Magnetic moments of Eu2Pd2Sn (P4/mbm)

The starting structure is that of La2Pd2In (P4/mbm), with La replaced by Eu, and In replaced by Sn.

Method
VASP relaxed the atoms and the lattice in PBE+U, with PBE PAW potentials (Pd, Sn_d, Eu), a 520 eV cutoff, Gaussian smearing of 0.1 eV, U = 6 eV on Eu f and 4×4×7 k-points along the computed cell's own vectors. The spins are collinear and spin–orbit coupling is left out, so no moment has an orbital part. An atom's moment is the part within a sphere round it, so the atoms' moments needn't add up to the cell's. In a test, a search of spin orders like the one below ended with antiparallel spins for three in four known antiferromagnets, and with parallel ones for seven in eight ferromagnets.

Computing times, on virtual CPUs of a shared Intel Xeon server
Method | k-points | Work | Runs | Total CPU time
PBE+U (VASP) | 4×4×7 | 1 cell of 10 atoms, relaxed | 11 | 67 h
A total includes any relaxation, mostly from another method's geometry, and further runs for band edges, spin states, other properties or references, whose cells and meshes can differ.

The PBE+U formation energy is against the pure elements, each relaxed by the same method, and has no fitted corrections. In a test on known compounds, such values lay typically 0.05 eV per atom from measured enthalpies, and over 0.18 in one case of ten. It doesn't show whether the crystal is stable against other compounds.

Results
Property | Method and value
Net spin moment of the 10-atom cell | PBE+U gives 28.48 μB
Formation energy | PBE+U gives −0.664 eV/atom
Volume | PBE+U gives 25.07 Å³ per atom

In PBE+U the state given has parallel spins, and no gap or one of under 0.1 eV. Its spins started with sizes of 7 μB on Eu. The crystal was first relaxed from a start with parallel spins, and two other patterns of signs were then tried at that geometry. The first state is the one given. The nearest other had antiparallel spins that cancel, and lay 4 meV per atom of Eu above it. So small a difference leaves the true order open. The relaxation kept the symmetry of the atoms and their starting spins. Any distortions of under 0.02 Å were then averaged out.

Structure
The crystal is tetragonal (P4/mbm). Its 10-atom cell in fractional coordinates:
a, b, c = 7.637, 7.637, 4.298 Å; α, β, γ = 90°, 90°, 90°
Pd 0.6312 0.1312 0
Pd 0.3688 0.8688 0
Pd 0.8688 0.6312 0
Pd 0.1312 0.3688 0
Sn 0.5 0.5 0
Sn 0 0 0
Eu 0.1737 0.6737 0.5
Eu 0.8263 0.3263 0.5
Eu 0.3263 0.1737 0.5
Eu 0.6737 0.8263 0.5

Spin moments in μB, in the same order of atoms:
PBE+U: −0.03 −0.03 −0.03 −0.03 0.00 0.00 6.73 6.73 6.73 6.73